Relaxed structures: ScAlN2

In ScAlN2, one N atom in 18 (next to 3 Al and 1 Sc) was replaced by C, O or Si. All runs used one cell of 36 atoms, in which the atoms and the lattice relaxed.

Si substituting for N (next to 3 Al and 1 Sc) in ScAlN2 (P3m1), 1 in 18, spin-polarized, relaxed in PBEsol (VASP):
{"group": "R3m", "cell": {"a": 10.155, "c": 15.495}, "sites": [["Al", "9b", 0.0771, 0.5386, 0.3848], ["Al", "9b", 0.1007, 0.5503, 0.7236], ["Al", "9b", 0.1106, 0.2212, 0.3878], ["N", "3a", 0, 0, 0.0804], ["N", "3a", 0, 0, 0.4212], ["N", "9b", 0.1035, 0.5518, 0.6028], ["N", "9b", 0.1053, 0.5527, 0.2626], ["N", "9b", 0.1107, 0.2214, 0.265], ["N", "18c", 0, 0.3406, 0.7528], ["Sc", "3a", 0, 0, 0.2245], ["Sc", "3a", 0, 0, 0.5629], ["Sc", "3a", 0, 0, 0.9273], ["Sc", "18c", 0.0001, 0.3355, 0.5579], ["Si", "3a", 0, 0, 0.7593]]}
